Relaxed structures: HfZr4O10

Hydrostatic pressure was applied to HfZr4O10. The atoms and the lattice relaxed at each pressure.

HfZr4O10 (R-3m), unstable to distortion according to a learned potential, relaxed in r2SCAN:
{"group": "R-3m", "cell": {"a": 3.594, "c": 44.023}, "sites": [["Hf", "3a", 0, 0, 0], ["O", "6c", 0, 0, 0.0496], ["O", "6c", 0, 0, 0.15], ["O", "6c", 0, 0, 0.2502], ["O", "6c", 0, 0, 0.3497], ["O", "6c", 0, 0, 0.4499], ["Zr", "6c", 0, 0, 0.2001], ["Zr", "6c", 0, 0, 0.3997]]}

HfZr4O10 (R-3m), at 5 GPa, relaxed in r2SCAN:
{"group": "R-3m", "cell": {"a": 3.572, "c": 43.752}, "sites": [["Hf", "3a", 0, 0, 0], ["O", "6c", 0, 0, 0.0496], ["O", "6c", 0, 0, 0.15], ["O", "6c", 0, 0, 0.2502], ["O", "6c", 0, 0, 0.3497], ["O", "6c", 0, 0, 0.4499], ["Zr", "6c", 0, 0, 0.2001], ["Zr", "6c", 0, 0, 0.3997]]}

HfZr4O10 (R-3m), at 5 GPa, relaxed in PBEsol:
{"group": "R-3m", "cell": {"a": 3.556, "c": 43.551}, "sites": [["Hf", "3a", 0, 0, 0], ["O", "6c", 0, 0, 0.0497], ["O", "6c", 0, 0, 0.15], ["O", "6c", 0, 0, 0.2501], ["O", "6c", 0, 0, 0.3498], ["O", "6c", 0, 0, 0.4499], ["Zr", "6c", 0, 0, 0.2001], ["Zr", "6c", 0, 0, 0.3998]]}

HfZr4O10 (R-3m), at 10 GPa, relaxed in r2SCAN:
{"group": "R-3m", "cell": {"a": 3.552, "c": 43.501}, "sites": [["Hf", "3a", 0, 0, 0], ["O", "6c", 0, 0, 0.0496], ["O", "6c", 0, 0, 0.15], ["O", "6c", 0, 0, 0.2502], ["O", "6c", 0, 0, 0.3497], ["O", "6c", 0, 0, 0.4499], ["Zr", "6c", 0, 0, 0.2001], ["Zr", "6c", 0, 0, 0.3997]]}

HfZr4O10 (R-3m), at 10 GPa, relaxed in PBEsol:
{"group": "R-3m", "cell": {"a": 3.535, "c": 43.298}, "sites": [["Hf", "3a", 0, 0, 0], ["O", "6c", 0, 0, 0.0497], ["O", "6c", 0, 0, 0.15], ["O", "6c", 0, 0, 0.2501], ["O", "6c", 0, 0, 0.3498], ["O", "6c", 0, 0, 0.4499], ["Zr", "6c", 0, 0, 0.2001], ["Zr", "6c", 0, 0, 0.3998]]}

HfZr4O10 (R-3m), at 15 GPa, relaxed in r2SCAN:
{"group": "R-3m", "cell": {"a": 3.533, "c": 43.268}, "sites": [["Hf", "3a", 0, 0, 0], ["O", "6c", 0, 0, 0.0496], ["O", "6c", 0, 0, 0.15], ["O", "6c", 0, 0, 0.2502], ["O", "6c", 0, 0, 0.3497], ["O", "6c", 0, 0, 0.4499], ["Zr", "6c", 0, 0, 0.2001], ["Zr", "6c", 0, 0, 0.3997]]}

HfZr4O10 (R-3m), at 15 GPa, relaxed in PBEsol:
{"group": "R-3m", "cell": {"a": 3.516, "c": 43.064}, "sites": [["Hf", "3a", 0, 0, 0], ["O", "6c", 0, 0, 0.0497], ["O", "6c", 0, 0, 0.15], ["O", "6c", 0, 0, 0.2501], ["O", "6c", 0, 0, 0.3498], ["O", "6c", 0, 0, 0.4499], ["Zr", "6c", 0, 0, 0.2], ["Zr", "6c", 0, 0, 0.3998]]}

HfZr4O10 (R-3m), at 20 GPa, relaxed in r2SCAN:
{"group": "R-3m", "cell": {"a": 3.515, "c": 43.05}, "sites": [["Hf", "3a", 0, 0, 0], ["O", "6c", 0, 0, 0.0496], ["O", "6c", 0, 0, 0.15], ["O", "6c", 0, 0, 0.2502], ["O", "6c", 0, 0, 0.3497], ["O", "6c", 0, 0, 0.4499], ["Zr", "6c", 0, 0, 0.2001], ["Zr", "6c", 0, 0, 0.3998]]}

HfZr4O10 (R-3m), at 20 GPa, relaxed in PBEsol:
{"group": "R-3m", "cell": {"a": 3.498, "c": 42.845}, "sites": [["Hf", "3a", 0, 0, 0], ["O", "6c", 0, 0, 0.0497], ["O", "6c", 0, 0, 0.15], ["O", "6c", 0, 0, 0.2501], ["O", "6c", 0, 0, 0.3498], ["O", "6c", 0, 0, 0.4499], ["Zr", "6c", 0, 0, 0.2], ["Zr", "6c", 0, 0, 0.3998]]}
